Relaxed structures: Ta4SeS

Films of Ta4SeS with (110) faces were cut to different thicknesses. Each has the bulk's composition, and bare surfaces. The in-plane lattice was held at the bulk's, and all atoms relaxed.

The (110) surface of Ta4SeS (P4mm), 4.7 Å film, relaxed in PBEsol (VASP):
12
Lattice="9.4203 0 0 0 4.7081 0 0 0 15.3549" pbc="T T F"
Se 3.354 2.354 6.027
S 6.252 0 6.148
Ta 0.703 2.354 6.489
Ta 8.68 0 6.57
Ta 2.361 0 6.817
Ta 6.911 2.354 6.77
Ta 2.361 2.354 8.538
Ta 6.911 0 8.585
Ta 8.68 2.354 8.785
Ta 0.703 0 8.866
S 6.252 2.354 9.207
Se 3.354 0 9.328

The (110) surface of Ta4SeS (P4mm), 7.1 Å film, relaxed in PBEsol (VASP):
18
Lattice="9.4203 0 0 0 4.7081 0 0 0 17.7099" pbc="T T F"
Se 3.284 2.354 6.164
S 6.244 0 6.29
Ta 8.71 0 6.58
Ta 0.672 2.354 6.577
Ta 6.985 2.354 6.7
Ta 2.333 0 6.772
Ta 0.725 0 8.855
Se 3.946 0 8.855
Ta 6.761 0 8.855
Ta 2.533 2.354 8.855
S 5.809 2.354 8.855
Ta 8.553 2.354 8.855
Ta 2.333 0 10.938
Ta 6.985 2.354 11.01
Ta 8.71 0 11.13
Ta 0.672 2.354 11.133
S 6.244 0 11.42
Se 3.284 2.354 11.546

The (110) surface of Ta4SeS (P4mm), 9.4 Å film, relaxed in PBEsol (VASP):
24
Lattice="9.4203 0 0 0 4.7081 0 0 0 20.0648" pbc="T T F"
Se 3.257 2.354 6.102
S 6.267 0 6.298
Ta 8.722 0 6.614
Ta 0.666 2.354 6.6
Ta 2.292 0 6.694
Ta 7.028 2.354 6.711
Se 3.756 0 8.836
Ta 2.508 2.354 8.839
Ta 0.782 0 8.914
Ta 6.805 0 8.864
S 5.869 2.354 8.862
Ta 8.57 2.354 8.904
Ta 2.508 0 11.226
S 5.869 0 11.203
Ta 8.57 0 11.16
Ta 0.782 2.354 11.151
Se 3.756 2.354 11.229
Ta 6.805 2.354 11.201
Ta 7.028 0 13.354
Ta 2.292 2.354 13.371
Ta 0.666 0 13.465
Ta 8.722 2.354 13.45
S 6.267 2.354 13.767
Se 3.257 0 13.963
